Computed properties of Sc2AlInN4 (Cmmm)

This crystal was built from Sc3InN4 (Cmmm; itself made from ScN by substitution) by replacing 33.3% of the Sc by Al in an ordered pattern.

How was it computed?
Quantum ESPRESSO relaxed the cell in PBE, with SPMS 1.0 norm-conserving PBE pseudopotentials, cutoffs of 80 Ry for the orbitals and 320 Ry for the density, and Gaussian smearing of 0.02 eV. That geometry also served for G0W0@PBE (VASP) and all-electron PBEsol+SOC (FLEUR).

Computing times, on virtual CPUs of a shared server
Method | k-points | One run
PBE (Quantum ESPRESSO) | 5×5×8 | 3.3 min on 2 CPUs
PBEsol+SOC (FLEUR) | 5×5×8 | not given
SCAN (VASP) | 5×5×8 | not given
HSE06 (VASP) | 3×3×5 | not given
G0W0@PBE (VASP) | 2×2×4 | not given
One run is the wall time to compute the 8-atom cell from scratch, at fixed geometry with those k-points, plus any analysis of its bands, orbitals and charges, which differs between methods.

The G0W0@PBE gap is rough, as its k-mesh is coarse.

Where are the atoms?
{"space_group": "Cmmm (No. 65)", "abc_angstrom": [6.326, 8.982, 3.142], "angles": [90, 90, 90], "sites": [["N", "4i", 0, 0.2411, 0], ["N", "4h", 0.2238, 0, 0.5], ["Al", "2a", 0, 0, 0], ["Sc", "4f", 0.25, 0.25, 0.5], ["In", "2b", 0, 0.5, 0]]}

What is known of its stability?
At 0 K, local-orbital optB88-vdW in the program SIESTA finds no imaginary vibration at the zone centre. Its PBE energy of mixing from Sc3InN4 and Al3InN4 in the Cmmm structure is +39 meV/atom.

What does the calculation predict?
Property | Method and value
Band gap (eV) | PBE gives 0.96, G0W0@PBE gives 1.80, PBEsol+SOC gives 0.87
Formation energy (eV/atom) | PBE gives −1.078
Volume per atom (Å³) | PBE gives 11.16
Bulk modulus (GPa) | PBE gives 193

In PBE the gap is direct; the valence edge is mainly N p; the conduction edge is mainly Sc d. Local-orbital optB88-vdW in the program SIESTA disagrees on the formation energy, giving −1.542 eV/atom. SCAN in the program VASP disagrees on the formation energy, giving −1.349 eV/atom.